Relaxed structures: RbNiCl3

One point defect at a time was put into RbNiCl3: Cl vacancy; Ni vacancy; Rb vacancy. The perfect cell has 30 atoms. Its lattice was held, and the atoms relaxed.

RbNiCl3 (P63/mmc), spin-polarized, relaxed in r2SCAN (VASP):
{"group": "P6_3/mmc", "cell": {"a": 6.97, "c": 5.884}, "sites": [["Cl", "6h", 0.1573, 0.3146, 0.75], ["Ni", "2a", 0, 0, 0], ["Rb", "2c", "1/3", "2/3", 0.25]]}

A neutral Cl vacancy in RbNiCl3 (P63/mmc), 30-atom cell, spin-polarized, relaxed in r2SCAN (VASP):
{"group": "C2", "cell": {"a": 13.677, "b": 12.072, "c": 9.121, "beta": 99.54}, "sites": [["Cl", "2a", 0, 0.0722, 0], ["Cl", "4c", 0.0782, 0.8372, 0.1556], ["Cl", "4c", 0.0789, 0.4964, 0.659], ["Cl", "4c", 0.0823, 0.3346, 0.1883], ["Cl", "4c", 0.0886, 0.9958, 0.673], ["Cl", "4c", 0.1682, 0.7596, 0.8272], ["Cl", "4c", 0.1709, 0.5801, 0.3282], ["Cl", "4c", 0.2357, 0.3365, 0.4957], ["Cl", "4c", 0.2468, 0.9916, 0.9885], ["Ni", "4c", 0.0794, 0.4271, 0.4208], ["Ni", "4c", 0.0839, 0.9156, 0.914], ["Ni", "4c", 0.2459, 0.4164, 0.2559], ["Rb", "2a", 0, 0.5799, 0], ["Rb", "2b", 0, 0.75, 0.5], ["Rb", "4c", 0.1695, 0.2484, 0.841], ["Rb", "4c", 0.1744, 0.0783, 0.3297]]}

A neutral Ni vacancy in RbNiCl3 (P63/mmc), 30-atom cell, spin-polarized, relaxed in r2SCAN (VASP):
{"group": "R-3", "cell": {"a": 12.072, "c": 17.652}, "sites": [["Cl", "18f", 0.001, 0.8407, 0.4035], ["Cl", "18f", 0.0011, 0.1548, 0.2494], ["Cl", "18f", 0.0027, 0.1583, 0.9168], ["Ni", "3a", 0, 0, 0], ["Ni", "6c", 0, 0, 0.1656], ["Ni", "6c", 0, 0, 0.3348], ["Rb", "18f", 0.0002, 0.6765, 0.5834]]}

A neutral Ni vacancy in RbNiCl3 (P63/mmc), 30-atom cell, spin-polarized, relaxed in PBE (Quantum ESPRESSO):
{"group": "R-3", "cell": {"a": 12.299, "c": 17.917}, "sites": [["Cl", "18f", 0.0001, 0.1517, 0.2459], ["Cl", "18f", 0.0003, 0.842, 0.3988], ["Cl", "18f", 0.0014, 0.1543, 0.9179], ["Ni", "3a", 0, 0, 0], ["Ni", "6c", 0, 0, 0.1642], ["Ni", "6c", 0, 0, 0.3305], ["Rb", "18f", 0.0013, 0.3199, 0.4154]]}

A neutral Rb vacancy in RbNiCl3 (P63/mmc), 30-atom cell, spin-polarized, relaxed in r2SCAN (VASP):
{"group": "R32", "cell": {"a": 12.072, "c": 17.652}, "sites": [["Cl", "9d", 0, 0.1752, 0], ["Cl", "9e", 0, 0.4936, 0.5], ["Cl", "18f", 0.0027, 0.181, 0.6673], ["Cl", "18f", 0.0042, 0.4887, 0.8336], ["Ni", "18f", 0.0008, 0.3354, 0.5831], ["Rb", "6c", 0, 0, 0.1691], ["Rb", "9d", 0, 0.6616, 0]]}
